Al2Ga2AsPSb2 (Pm)

Al2Ga2AsPSb2 was modelled from Ga2PSb (R3m; itself made from GaP by substitution) by making a 1 + 1 superlattice of Ga and Al (10-10) planes ({211} on the underlying cubic axes), then replacing 50% of the P by As in an ordered pattern.

PBE: plane-wave DFT (VASP), gave the structure
PET-OMat-S: machine-learned potential, relaxed for itself
r2SCAN: meta-GGA DFT (VASP), relaxed for itself

Computing times, on virtual CPUs of a shared server
Method | k-points | One run
PBE (VASP) | 6×4×4 | 1.7 min on 1 CPU
r2SCAN (VASP) | 6×4×4 | 3.6 min on 2 CPUs
PET-OMat-S | n/a | under 1 s on 1 CPU
One run is the wall time to compute the 8-atom cell from scratch, at fixed geometry with those k-points, plus any analysis of its bands, orbitals and charges, which differs between methods.

The formation energy's elemental references include orthorhombic P.

The crystal is monoclinic, Pm (No. 6), with a = 7.256 Å, b = 4.189 Å, c = 7.271 Å, β = 109.3°. Its sites are As 1a (0.127, 0, 0.377); P 1b (0.624, 1/2, 0.373); Al 1a (0.005, 0, 0.019), 1a (0.500, 0, 0.478); Ga 1b (0.508, 1/2, 0.021), 1b (0.988, 1/2, 0.485); Sb 1a (0.624, 0, 0.871), 1b (0.125, 1/2, 0.875).

Band gap (eV): PBE gives 0.00, r2SCAN gives 0.15
Formation energy (eV/atom): PBE gives −0.249, PET-OMat-S gives −0.244
Volume per atom (Å³): PBE gives 26.07, PET-OMat-S gives 26.09, r2SCAN gives 25.27
Bulk modulus (GPa): PBE gives 56, PET-OMat-S gives 55, r2SCAN gives 65

It has no band gap in PBE.

At 0 K, PBE finds no imaginary vibration at the zone centre, though local-orbital PBE+D3 in the program CP2K finds it unstable, with imaginary vibration at the zone centre (down to 104i cm⁻¹).